Relaxed structures from a DFT study of La on Hf's site in HfS2 (P-3m1)

They can include metastable forms and reference structures, such as a clean host or a free molecule. Learned potentials proposed many of the starting structures, and made any amorphous part.

A periodic cell (Hf17LaS36, charge -1), relaxed in r2SCAN+rVV10:
54
Lattice="10.8913 0 0 5.4457 9.4321 0 0 0 11.7602" pbc="T T T"
Hf 1.844 3.149 0.061
Hf 5.462 3.134 0.057
Hf 9.069 3.144 0.069
Hf 3.642 6.276 0.057
Hf 7.277 6.262 0.065
Hf 9.111 9.428 0.056
Hf 12.714 9.427 0.052
S 10.907 2.109 1.384
S 7.292 8.372 1.381
S 14.522 8.372 1.387
S 3.654 2.093 1.512
S 7.273 2.089 1.517
S 5.46 5.23 1.512
S 9.114 5.244 1.477
S 12.704 5.243 1.471
S 10.908 8.361 1.471
S 5.441 1.04 4.448
S 3.615 4.204 4.443
S 7.264 4.202 4.445
S 5.437 7.339 4.446
S 9.067 1.05 4.452
S 1.809 1.051 4.452
S 10.883 4.197 4.462
S 9.067 7.34 4.462
S 12.703 7.34 4.458
Hf 3.627 0.007 5.887
Hf 7.251 0.003 5.889
Hf 10.883 -0.001 5.865
Hf 5.438 3.149 5.859
Hf 9.064 3.146 5.887
Hf 12.706 3.149 5.882
Hf 7.247 6.288 5.884
Hf 10.887 6.293 5.896
Hf 14.517 6.288 5.883
S 3.636 2.108 7.299
S 7.238 2.105 7.301
S 10.886 2.092 7.317
S 5.436 5.227 7.301
S 9.065 5.244 7.32
S 12.705 5.242 7.323
S 7.249 8.389 7.321
S 10.883 8.391 7.327
S 14.519 8.388 7.322
S 2.21 1.26 10.199
S 8.712 1.257 10.199
S 5.459 6.899 10.207
S 9.091 7.327 10.346
S 12.718 7.329 10.343
S 5.461 1.063 10.382
S 3.664 4.176 10.388
S 7.27 4.181 10.39
S 10.902 4.188 10.351
La 0.02 0.006 11.154
Hf 10.904 6.281 11.75

A periodic cell (Hf17LaS36, charge +1), relaxed in r2SCAN+rVV10:
54
Lattice="10.8913 0 0 5.4457 9.4321 0 0 0 11.7602" pbc="T T T"
Hf 7.342 0.01 0.006
Hf 10.971 6.335 0.041
Hf 2.059 3.443 0.143
Hf 3.811 6.438 0.136
Hf 5.572 3.148 0.18
Hf 7.4 6.347 0.275
S 11.33 1.429 0.384
Hf 9.197 9.38 0.437
S 14.733 8.583 1.215
S 7.525 2.123 1.458
S 9.266 5.097 1.459
S 3.71 2.211 1.643
S 5.528 5.27 1.6
S 12.804 5.386 1.577
S 11.1 8.365 1.593
S 7.427 8.295 1.663
S 8.958 1.052 4.433
S 5.361 7.284 4.447
S 5.33 1.048 4.484
S 1.769 1.067 4.456
S 3.535 4.165 4.488
S 7.159 4.18 4.489
S 10.815 4.167 4.513
S 8.989 7.324 4.538
S 12.621 7.319 4.502
Hf 16.259 9.424 5.703
Hf 7.138 0.002 5.88
Hf 5.336 3.136 5.944
Hf 8.954 3.146 5.902
Hf 12.643 3.15 5.937
Hf 7.17 6.243 5.923
Hf 14.433 6.242 5.894
Hf 9.017 9.427 5.933
Hf 10.808 6.27 5.955
S 10.795 2.027 7.328
S 7.155 2.083 7.309
S 5.347 5.228 7.347
S 7.121 8.402 7.339
S 14.456 8.387 7.294
S 3.531 2.078 7.393
S 8.98 5.212 7.371
S 12.638 5.227 7.371
S 10.817 8.384 7.37
La 16.118 9.346 9.599
S 8.463 1.341 9.989
S 5.634 6.801 10.272
S 3.788 4.2 10.444
S 7.311 4.251 10.425
S 11.077 4.283 10.361
S 12.821 7.34 10.363
S 5.31 1.08 10.528
S 9.141 7.443 10.511
S 1.972 1.248 10.664
Hf 9.12 3.169 11.56

A periodic cell (Hf17LaS36, charge +3), relaxed in r2SCAN+rVV10:
54
Lattice="10.8913 0 0 5.4457 9.4321 0 0 0 11.7602" pbc="T T T"
Hf 1.972 3.329 0.011
Hf 10.844 6.325 0.041
Hf 3.526 0.009 0.246
Hf 5.378 3.198 0.192
Hf 14.525 6.41 0.17
S 9.894 0.74 0.264
Hf 7.237 6.422 0.312
S 7.205 2.139 1.477
S 9.097 5.139 1.49
S 12.668 5.328 1.533
S 10.945 8.411 1.495
S 14.446 8.74 1.493
S 3.517 2.192 1.607
S 5.361 5.316 1.633
S 7.229 8.445 1.585
S 1.984 1.072 4.436
S 5.553 7.24 4.435
S 9.1 1.087 4.474
S 3.788 4.13 4.542
S 11.005 4.173 4.521
S 9.183 7.316 4.518
S 12.806 7.306 4.492
S 5.601 1.116 4.599
S 7.328 4.077 4.619
Hf 5.569 9.411 5.612
Hf 1.938 3.144 5.943
Hf 9.229 3.175 5.938
Hf 3.723 6.245 5.912
Hf 7.376 6.239 5.925
Hf 12.79 9.349 5.902
Hf 9.215 9.42 5.915
Hf 10.984 6.281 5.983
Hf 5.455 3.173 6.093
S 11.019 2.012 7.292
S 7.314 8.397 7.29
S 14.667 8.365 7.27
S 3.697 2.049 7.424
S 9.178 5.225 7.4
S 12.818 5.217 7.376
S 5.535 5.274 7.409
S 10.993 8.379 7.385
S 7.52 1.971 7.642
La 5.453 9.421 9.381
S 8.406 1.426 9.624
S 2.111 1.322 10.397
S 3.633 4.322 10.429
S 7.092 4.299 10.435
S 5.436 6.924 10.388
S 12.718 7.38 10.382
S 5.274 1.167 10.452
S 10.857 4.1 10.479
S 8.998 7.378 10.477
Hf 7.085 0.076 11.676
Hf 8.81 3.229 11.666

A periodic cell (Hf17LaS36, atomic moments summing to 0.7 μB), relaxed in r2SCAN+rVV10:
54
Lattice="10.8913 0 0 5.4457 9.4321 0 0 0 11.7602" pbc="T T T"
Hf 3.634 6.29 0.042
Hf 10.884 6.271 0.003
Hf 9.061 3.138 0.079
Hf 1.843 3.172 0.116
Hf 5.473 3.155 0.142
Hf 7.257 6.273 0.058
Hf 9.124 9.407 0.127
Hf 12.708 9.407 0.069
S 10.906 1.976 1.27
S 7.171 8.442 1.274
S 14.638 8.44 1.265
S 7.278 2.062 1.542
S 9.085 5.234 1.48
S 5.442 5.261 1.532
S 12.706 5.259 1.492
S 10.919 8.344 1.51
S 3.642 2.085 1.556
S 3.612 4.206 4.449
S 5.445 1.036 4.454
S 1.81 1.05 4.459
S 9.073 1.052 4.461
S 7.274 4.203 4.451
S 10.888 4.189 4.469
S 5.443 7.34 4.457
S 9.067 7.341 4.471
S 12.709 7.341 4.469
Hf 3.631 0.008 5.895
Hf 7.256 0.005 5.899
Hf 10.887 0.001 5.866
Hf 1.817 3.148 5.894
Hf 5.44 3.149 5.853
Hf 9.068 3.147 5.9
Hf 3.631 6.287 5.894
Hf 7.252 6.285 5.898
Hf 10.889 6.29 5.904
S 3.645 2.11 7.3
S 7.238 2.111 7.304
S 10.891 2.085 7.344
S 5.44 5.222 7.304
S 9.069 5.243 7.335
S 12.708 5.24 7.333
S 7.247 8.393 7.342
S 10.886 8.389 7.335
S 14.527 8.389 7.339
S 2.35 1.315 10.201
S 8.608 1.27 10.177
S 5.438 6.835 10.171
S 5.448 1.086 10.398
S 3.675 4.152 10.402
S 7.243 4.165 10.414
S 10.904 4.174 10.372
S 9.086 7.339 10.367
S 12.693 7.32 10.357
La 0.045 0.037 10.815

A periodic cell (Hf17LaS36, charge +2, atomic moments summing to 0.7 μB), relaxed in r2SCAN+rVV10:
54
Lattice="10.8913 0 0 5.4457 9.4321 0 0 0 11.7602" pbc="T T T"
Hf 7.342 0 0.105
Hf 10.962 6.32 0.068
Hf 5.534 3.154 0.198
Hf 2.06 3.389 0.167
Hf 3.761 6.438 0.23
S 11.397 1.225 0.303
Hf 7.362 6.361 0.305
Hf 9.232 9.404 0.39
S 14.663 8.55 1.387
S 7.477 2.149 1.505
S 9.233 5.14 1.505
S 5.524 5.265 1.638
S 12.761 5.327 1.612
S 11.05 8.357 1.622
S 3.699 2.19 1.66
S 7.377 8.397 1.67
S 1.787 1.081 4.414
S 8.956 1.068 4.398
S 5.372 7.273 4.415
S 5.354 1.069 4.468
S 3.565 4.163 4.485
S 7.168 4.178 4.475
S 10.82 4.181 4.489
S 8.996 7.32 4.484
S 12.632 7.316 4.479
Hf 16.268 9.428 5.616
Hf 8.967 3.157 5.881
Hf 12.651 3.162 5.906
Hf 7.187 6.242 5.892
Hf 14.441 6.246 5.872
Hf 10.811 6.284 5.931
Hf 9.036 9.42 5.884
Hf 12.59 9.43 5.85
Hf 5.364 3.144 5.967
S 10.806 2.028 7.28
S 7.187 2.07 7.316
S 5.365 5.253 7.344
S 7.137 8.404 7.283
S 10.821 8.394 7.346
S 14.468 8.394 7.252
S 3.534 2.064 7.364
S 8.991 5.225 7.352
S 12.638 5.235 7.351
La 16.163 9.354 9.4
S 8.531 1.322 10.102
S 11.048 4.215 10.424
S 7.281 4.274 10.435
S 5.604 6.879 10.389
S 12.823 7.35 10.424
S 5.367 1.087 10.531
S 3.756 4.223 10.478
S 9.128 7.431 10.534
S 2.022 1.234 10.576
Hf 9.044 3.209 11.613

A periodic cell (Hf17LaS36, charge +2, atomic moments summing to 0.7 μB), relaxed in r2SCAN+rVV10:
54
Lattice="10.8913 0 0 5.4457 9.4321 0 0 0 11.7602" pbc="T T T"
Hf 2.07 3.277 0.015
Hf 7.104 0.003 0.052
Hf 8.942 3.132 0.062
Hf 10.908 6.251 0.125
Hf 3.721 6.387 0.128
Hf 5.484 3.166 0.234
Hf 9.03 9.393 0.24
Hf 7.31 6.369 0.288
S 10.367 0.736 0.573
S 12.781 5.279 1.54
S 14.616 8.707 1.458
S 7.269 2.071 1.587
S 3.593 2.15 1.615
S 9.139 5.139 1.569
S 5.432 5.301 1.627
S 10.936 8.339 1.581
S 7.29 8.404 1.58
S 1.877 1.106 4.404
S 9.05 1.11 4.404
S 5.459 7.303 4.41
S 5.458 1.104 4.466
S 3.668 4.2 4.47
S 7.255 4.202 4.471
S 10.915 4.205 4.481
S 9.089 7.361 4.489
S 12.734 7.36 4.473
Hf 0.027 0.026 5.619
Hf 3.683 0.041 5.877
Hf 7.242 0.038 5.865
Hf 1.869 3.191 5.883
Hf 9.057 3.195 5.881
Hf 3.647 6.274 5.88
Hf 7.277 6.273 5.884
Hf 10.907 6.309 5.916
Hf 5.452 3.173 5.965
S 3.637 2.112 7.347
S 7.291 2.109 7.339
S 10.904 2.071 7.262
S 5.461 5.276 7.345
S 9.083 5.256 7.345
S 12.734 5.256 7.343
S 7.234 8.431 7.268
S 10.913 8.423 7.334
S 14.574 8.432 7.259
La 10.901 0.035 9.413
S 8.552 1.278 10.14
S 2.196 1.272 10.39
S 3.737 4.269 10.43
S 5.529 6.919 10.354
S 12.723 7.326 10.438
S 5.376 1.123 10.495
S 10.916 4.031 10.546
S 7.233 4.211 10.511
S 9.098 7.327 10.495

A periodic cell (Hf35LaS72, charge -1), relaxed in r2SCAN+rVV10:
108
Lattice="10.8913 -6.2881 -5.8801 0 12.5762 -5.8801 10.8913 6.2881 5.8801" pbc="T T T"
S 10.899 -2.07 -7.305
S 9.076 1.051 -7.293
S 12.725 1.051 -7.294
S 7.275 4.191 -7.311
S 10.9 4.186 -7.317
S 14.525 4.191 -7.312
S 5.457 7.32 -7.293
S 9.084 7.332 -7.316
S 12.716 7.332 -7.317
S 16.344 7.319 -7.293
S 3.665 10.46 -7.304
S 7.28 10.481 -7.294
S 10.9 10.468 -7.312
S 14.519 10.48 -7.293
S 18.134 10.459 -7.305
Hf 12.738 -3.117 -5.851
Hf 10.9 0.005 -5.875
Hf 5.465 3.146 -5.869
Hf 9.087 3.144 -5.873
Hf 12.713 3.143 -5.873
Hf 16.335 3.146 -5.871
Hf 7.274 6.283 -5.872
Hf 10.9 6.283 -5.895
Hf 14.526 6.283 -5.873
Hf 5.462 9.423 -5.874
Hf 9.087 9.424 -5.873
Hf 12.712 9.424 -5.873
Hf 16.337 9.422 -5.874
Hf 19.961 9.393 -5.851
Hf 3.677 12.576 -5.85
Hf 10.9 12.559 -5.87
Hf 18.122 12.575 -5.851
Hf 9.062 -3.117 -5.85
Hf 7.261 0.005 -5.839
Hf 14.539 0.003 -5.84
Hf 3.644 6.272 -5.839
Hf 18.158 6.272 -5.839
Hf 1.838 9.393 -5.849
Hf 7.281 12.574 -5.839
Hf 14.518 12.574 -5.839
S 10.9 -4.193 -4.586
S 1.828 11.522 -4.584
S 19.972 11.522 -4.587
S 9.079 -1.015 -4.42
S 12.721 -1.015 -4.42
S 7.274 2.121 -4.425
S 10.9 2.106 -4.436
S 14.527 2.12 -4.426
S 5.482 5.224 -4.424
S 9.095 5.242 -4.443
S 12.705 5.242 -4.444
S 16.319 5.225 -4.426
S 3.667 8.357 -4.419
S 7.282 8.373 -4.435
S 10.9 8.368 -4.444
S 14.517 8.372 -4.436
S 18.132 8.357 -4.419
S 5.489 11.511 -4.419
S 9.108 11.506 -4.425
S 12.692 11.506 -4.425
S 16.31 11.51 -4.419
S 2.249 1.29 -1.572
S 19.551 1.289 -1.57
S 10.899 16.273 -1.57
S 9.096 1.048 -1.41
S 12.703 1.048 -1.41
S 5.547 1.069 -1.399
S 16.253 1.07 -1.399
S 7.291 4.2 -1.4
S 10.9 4.188 -1.412
S 14.509 4.2 -1.4
S 3.709 4.254 -1.4
S 18.092 4.255 -1.398
S 5.463 7.34 -1.41
S 9.085 7.331 -1.411
S 12.715 7.331 -1.412
S 16.335 7.34 -1.409
S 7.268 10.464 -1.41
S 10.9 10.451 -1.4
S 14.532 10.463 -1.409
S 9.062 13.526 -1.399
S 12.74 13.527 -1.398
Hf 9.091 3.133 0.026
Hf 12.708 3.132 0.028
Hf 5.476 3.151 0.04
Hf 16.324 3.152 0.041
Hf 7.266 6.293 0.027
Hf 10.9 6.283 0.006
Hf 14.533 6.293 0.028
Hf 9.075 9.425 0.027
Hf 12.724 9.425 0.027
Hf 10.901 12.547 0.04
S 10.899 2.075 1.445
S 7.254 8.389 1.445
S 14.544 8.389 1.445
S 3.668 2.109 1.473
S 7.298 2.1 1.477
S 14.503 2.1 1.477
S 18.132 2.107 1.472
S 9.097 5.243 1.464
S 12.702 5.243 1.465
S 5.475 5.255 1.477
S 16.326 5.256 1.478
S 10.9 8.365 1.465
S 9.079 11.496 1.477
S 12.723 11.495 1.477
S 10.899 14.634 1.473
La 10.903 6.283 5.13

A periodic cell (Hf35LaS72, charge +1), relaxed in r2SCAN+rVV10:
108
Lattice="10.8913 -6.2881 -5.8801 0 12.5762 -5.8801 10.8913 6.2881 5.8801" pbc="T T T"
S 11.065 -1.994 -7.306
S 9.121 1.076 -7.268
S 12.805 1.098 -7.276
S 7.324 4.19 -7.278
S 10.959 4.21 -7.302
S 14.588 4.237 -7.304
S 5.517 7.337 -7.288
S 9.154 7.345 -7.321
S 12.792 7.367 -7.307
S 16.426 7.359 -7.285
S 7.324 10.483 -7.306
S 10.979 10.48 -7.317
S 14.604 10.512 -7.269
S 18.25 10.475 -7.308
S 3.698 10.557 -7.18
Hf 10.941 0.081 -5.88
Hf 12.773 3.203 -5.864
Hf 7.347 6.294 -5.866
Hf 10.974 6.319 -5.89
Hf 14.603 6.324 -5.859
Hf 5.535 9.405 -5.855
Hf 9.156 9.437 -5.883
Hf 12.792 9.446 -5.853
Hf 16.428 9.445 -5.861
Hf 10.978 12.551 -5.865
Hf 12.932 -2.84 -5.754
Hf 7.346 0.028 -5.759
Hf 14.645 0.142 -5.82
Hf 5.536 3.17 -5.793
Hf 9.155 3.184 -5.849
Hf 3.705 6.298 -5.821
Hf 20.073 9.488 -5.784
Hf 14.614 12.579 -5.804
Hf 18.252 12.554 -5.843
Hf 1.926 9.461 -5.695
S 11.337 -4.84 -5.497
Hf 3.747 12.486 -5.526
S 20.103 11.607 -4.614
S 9.196 -1.142 -4.491
S 7.363 2.122 -4.372
S 10.969 2.138 -4.418
S 14.605 2.174 -4.407
S 5.566 5.244 -4.393
S 9.167 5.274 -4.432
S 12.779 5.284 -4.432
S 16.397 5.253 -4.419
S 3.781 8.336 -4.372
S 7.363 8.388 -4.433
S 10.964 8.397 -4.44
S 14.605 8.409 -4.421
S 18.218 8.39 -4.401
S 9.151 11.53 -4.447
S 12.747 11.53 -4.404
S 16.42 11.54 -4.407
S 12.784 -0.896 -4.336
S 1.984 11.425 -4.297
S 5.64 11.481 -4.33
S 19.406 1.316 -1.768
S 9.144 1.011 -1.462
S 10.994 4.158 -1.492
S 5.483 7.383 -1.461
S 9.132 7.37 -1.512
S 12.855 7.362 -1.451
S 11.04 16.212 -1.517
S 12.78 1.052 -1.397
S 16.293 1.098 -1.367
S 7.317 4.191 -1.443
S 14.598 4.217 -1.36
S 3.75 4.267 -1.379
S 18.142 4.309 -1.441
S 16.431 7.347 -1.35
S 7.327 10.517 -1.44
S 10.996 10.466 -1.4
S 14.628 10.456 -1.377
S 9.147 13.568 -1.38
S 5.433 1.041 -1.309
S 12.83 13.563 -1.35
S 1.94 1.252 -1.137
Hf 19.985 3.183 -0.279
Hf 10.98 6.31 -0.242
Hf 9.15 3.088 -0.089
Hf 7.291 6.333 -0.088
Hf 7.33 -0.008 -0.007
Hf 12.776 3.106 0.015
Hf 5.521 9.525 -0.003
Hf 9.12 9.482 -0.042
Hf 12.817 9.465 0.03
Hf 7.364 12.628 0.046
Hf 10.981 12.589 0.04
Hf 5.558 3.142 0.076
Hf 16.389 3.133 0.078
Hf 14.646 6.31 0.052
S 9.156 5.251 1.318
S 7.391 2.107 1.44
S 10.935 2.103 1.405
S 18.381 2.155 1.383
S 5.573 5.311 1.444
S 12.702 5.281 1.43
S 10.942 8.315 1.403
S 7.324 8.397 1.355
S 14.576 2.13 1.51
S 16.405 5.25 1.514
S 14.581 8.381 1.508
S 9.152 11.49 1.462
S 12.788 11.495 1.492
S 10.956 14.635 1.526
S 3.723 2.202 1.551
La 10.713 6.168 3.573

A periodic cell (Hf35LaS72, charge +3), relaxed in r2SCAN+rVV10:
108
Lattice="10.8913 -6.2881 -5.8801 0 12.5762 -5.8801 10.8913 6.2881 5.8801" pbc="T T T"
S 18.17 10.499 -7.365
S 9.041 1.009 -7.277
S 7.253 4.202 -7.327
S 10.87 4.173 -7.302
S 9.049 7.343 -7.317
S 12.685 7.329 -7.299
S 5.416 7.355 -7.284
S 7.223 10.463 -7.293
S 10.85 10.452 -7.321
S 14.472 10.483 -7.321
S 10.845 -2.317 -7.192
S 12.701 1.017 -7.241
S 14.492 4.192 -7.232
S 16.335 7.311 -7.247
S 3.591 10.49 -7.237
Hf 10.861 -0.051 -5.878
Hf 9.037 3.146 -5.88
Hf 5.438 3.204 -5.877
Hf 7.24 6.303 -5.872
Hf 10.842 6.298 -5.871
Hf 9.035 9.42 -5.853
Hf 12.658 9.437 -5.877
Hf 16.302 9.457 -5.915
Hf 10.836 12.518 -5.87
Hf 14.441 12.553 -5.86
Hf 7.193 0.065 -5.805
Hf 12.602 3.142 -5.823
Hf 16.159 3.265 -5.751
Hf 3.614 6.336 -5.832
Hf 14.458 6.357 -5.816
Hf 5.42 9.438 -5.828
Hf 7.21 12.521 -5.842
Hf 14.519 0.061 -5.717
Hf 18.125 6.322 -5.722
Hf 1.81 9.512 -5.709
Hf 3.575 12.529 -5.731
S 8.998 -1.182 -4.49
S 16.347 11.59 -4.529
S 19.827 11.791 -4.492
S 12.673 -1.115 -4.434
S 10.827 2.027 -4.428
S 7.232 2.124 -4.407
S 5.453 5.237 -4.419
S 9.05 5.227 -4.44
S 12.646 5.248 -4.421
S 3.64 8.363 -4.364
S 7.244 8.37 -4.413
S 10.865 8.378 -4.432
S 14.509 8.44 -4.429
S 18.128 8.481 -4.411
S 5.46 11.515 -4.362
S 9.063 11.503 -4.408
S 12.651 11.513 -4.42
S 1.788 11.559 -4.437
S 14.442 2.133 -4.325
S 16.26 5.29 -4.325
S 19.224 1.426 -2.241
S 10.833 4.139 -1.556
S 9.04 0.984 -1.452
S 12.627 1.006 -1.455
S 16.09 1.122 -1.475
S 2.213 1.236 -1.533
S 14.415 4.238 -1.463
S 17.94 4.309 -1.476
S 12.716 7.408 -1.547
S 14.541 10.52 -1.452
S 10.902 16.323 -1.517
S 5.481 1.054 -1.357
S 7.227 4.197 -1.414
S 3.764 4.321 -1.431
S 8.951 7.417 -1.431
S 16.337 7.37 -1.438
S 10.851 10.52 -1.399
S 9.014 13.556 -1.344
S 12.694 13.599 -1.341
S 5.455 7.427 -1.247
S 7.187 10.439 -1.239
Hf 10.874 6.297 -0.333
Hf 18.011 0.084 -0.233
Hf 2.076 3.245 -0.165
Hf 19.627 3.198 -0.171
Hf 9.067 3.039 -0.076
Hf 12.627 3.08 -0.081
Hf 14.514 6.355 -0.067
Hf 12.761 9.503 -0.06
Hf 16.138 3.187 0.024
Hf 7.225 6.216 0.018
Hf 9.113 9.521 0.033
Hf 9.08 15.684 -0.029
Hf 5.515 3.075 0.089
Hf 10.918 12.611 0.095
S 20.703 0.676 0.19
S 18 2.125 1.344
S 9.141 5.218 1.328
S 12.613 5.273 1.31
S 10.928 8.33 1.337
S 10.847 2.09 1.4
S 14.392 2.115 1.446
S 16.22 5.282 1.446
S 14.491 8.41 1.395
S 7.306 2.081 1.48
S 3.582 2.159 1.477
S 5.471 5.235 1.508
S 9.075 11.518 1.536
S 12.704 11.497 1.483
S 10.814 14.705 1.517
S 7.409 8.286 1.734
La 10.855 6.291 3.424

A periodic cell (Hf35LaS72, charge +2, atomic moments summing to 0.7 μB), relaxed in r2SCAN+rVV10:
108
Lattice="10.8913 -6.2881 -5.8801 0 12.5762 -5.8801 10.8913 6.2881 5.8801" pbc="T T T"
S 7.316 4.196 -7.264
S 10.944 4.196 -7.283
S 14.569 4.225 -7.296
S 5.498 7.336 -7.252
S 9.144 7.34 -7.294
S 12.778 7.363 -7.292
S 16.413 7.371 -7.264
S 7.326 10.48 -7.281
S 10.971 10.473 -7.297
S 14.599 10.501 -7.261
S 11 -2.182 -7.165
S 9.115 1.048 -7.239
S 12.766 1.048 -7.246
S 3.688 10.547 -7.172
S 18.249 10.502 -7.238
Hf 16.396 3.224 -5.867
Hf 10.969 6.309 -5.865
Hf 9.158 9.432 -5.854
Hf 7.36 12.566 -5.862
Hf 10.924 0.029 -5.838
Hf 14.619 0.104 -5.794
Hf 5.521 3.201 -5.785
Hf 9.144 3.178 -5.841
Hf 12.761 3.183 -5.849
Hf 3.693 6.303 -5.755
Hf 7.343 6.296 -5.846
Hf 14.587 6.321 -5.847
Hf 18.235 6.352 -5.819
Hf 5.536 9.404 -5.845
Hf 12.785 9.441 -5.833
Hf 16.411 9.454 -5.826
Hf 10.977 12.545 -5.848
Hf 14.605 12.566 -5.811
Hf 18.244 12.565 -5.753
Hf 7.294 0.082 -5.724
Hf 1.9 9.417 -5.73
Hf 20.049 9.523 -5.699
Hf 3.799 12.516 -5.583
S 20.078 11.626 -4.489
S 9.125 -1.095 -4.426
S 10.958 2.102 -4.409
S 14.59 2.153 -4.396
S 5.55 5.255 -4.357
S 9.162 5.262 -4.414
S 12.773 5.264 -4.417
S 16.382 5.251 -4.41
S 7.35 8.39 -4.409
S 10.963 8.389 -4.416
S 14.589 8.398 -4.4
S 18.196 8.392 -4.36
S 9.162 11.527 -4.417
S 12.746 11.532 -4.391
S 16.384 11.545 -4.367
S 12.782 -0.999 -4.348
S 7.336 2.146 -4.344
S 3.754 8.376 -4.339
S 5.63 11.502 -4.329
S 2.011 11.455 -4.23
S 19.499 1.319 -1.617
S 9.151 1.004 -1.455
S 10.972 4.151 -1.532
S 9.1 7.394 -1.536
S 12.841 7.395 -1.488
S 12.772 1.032 -1.408
S 2.2 1.205 -1.39
S 3.751 4.245 -1.369
S 7.316 4.196 -1.447
S 14.57 4.224 -1.39
S 18.051 4.347 -1.438
S 5.451 7.375 -1.444
S 16.419 7.382 -1.353
S 7.298 10.533 -1.433
S 10.971 10.506 -1.407
S 14.624 10.502 -1.37
S 11.013 16.325 -1.436
S 5.513 1.045 -1.315
S 16.311 1.096 -1.339
S 9.137 13.621 -1.339
S 12.82 13.582 -1.32
Hf 10.962 6.317 -0.314
Hf 19.767 3.283 -0.197
Hf 9.155 3.084 -0.096
Hf 7.276 6.347 -0.09
Hf 9.096 9.5 -0.055
Hf 12.746 3.099 -0.027
Hf 14.619 6.331 0.019
Hf 12.802 9.495 -0.001
Hf 5.601 3.15 0.08
Hf 16.289 3.143 0.095
Hf 2.083 3.327 0.103
Hf 10.944 12.601 0.065
S 0.817 0.992 0.186
S 9.156 5.263 1.283
S 10.932 8.33 1.348
S 10.935 2.119 1.41
S 12.683 5.286 1.366
S 7.325 8.397 1.374
S 7.409 2.119 1.458
S 14.518 2.127 1.511
S 18.262 2.192 1.451
S 5.576 5.301 1.453
S 16.345 5.28 1.517
S 14.552 8.393 1.488
S 9.133 11.493 1.477
S 12.762 11.494 1.513
S 3.76 2.171 1.555
S 10.966 14.652 1.56
La 10.776 6.225 3.428

A periodic cell (Hf17LaS36, charge +1), relaxed in r2SCAN+rVV10:
54
Lattice="10.8913 0 0 5.4457 9.4321 0 0 0 11.7602" pbc="T T T"
Hf 8.979 3.088 0.008
Hf 3.758 6.318 0.05
Hf 7.326 6.309 0.116
Hf 10.92 6.261 0.107
Hf 9.071 9.399 0.107
Hf 5.493 3.154 0.199
S 10.477 1.278 1.141
S 14.807 8.92 1.161
S 7.211 8.416 1.291
S 7.218 2.066 1.548
S 9.131 5.16 1.498
S 12.802 5.25 1.479
S 10.949 8.375 1.495
S 3.561 2.091 1.556
S 5.454 5.31 1.57
S 5.439 1.02 4.481
S 1.815 1.054 4.484
S 9.074 1.054 4.492
S 3.601 4.218 4.479
S 7.289 4.221 4.475
S 10.892 4.186 4.502
S 5.446 7.338 4.479
S 9.07 7.342 4.507
S 12.712 7.343 4.506
Hf 3.63 0.008 5.929
Hf 7.254 0.008 5.931
Hf 1.822 3.15 5.926
Hf 5.446 3.153 5.852
Hf 9.065 3.153 5.928
Hf 3.636 6.292 5.929
Hf 7.257 6.292 5.929
Hf 10.887 6.289 5.937
Hf 5.451 9.43 5.856
S 3.654 2.116 7.319
S 7.23 2.119 7.308
S 5.444 5.219 7.321
S 10.889 2.067 7.386
S 9.065 5.241 7.37
S 12.714 5.242 7.367
S 7.235 8.401 7.395
S 10.89 8.394 7.365
S 14.549 8.403 7.391
La 10.886 0.033 10.128
S 8.54 1.344 10.055
S 2.335 1.323 10.181
S 5.518 6.782 10.173
S 5.395 1.156 10.403
S 3.702 4.255 10.396
S 9.149 7.297 10.394
S 12.771 7.334 10.424
S 10.92 4.065 10.486
S 7.191 4.167 10.453
Hf 7.154 0.053 11.693
Hf 2.026 3.206 11.728
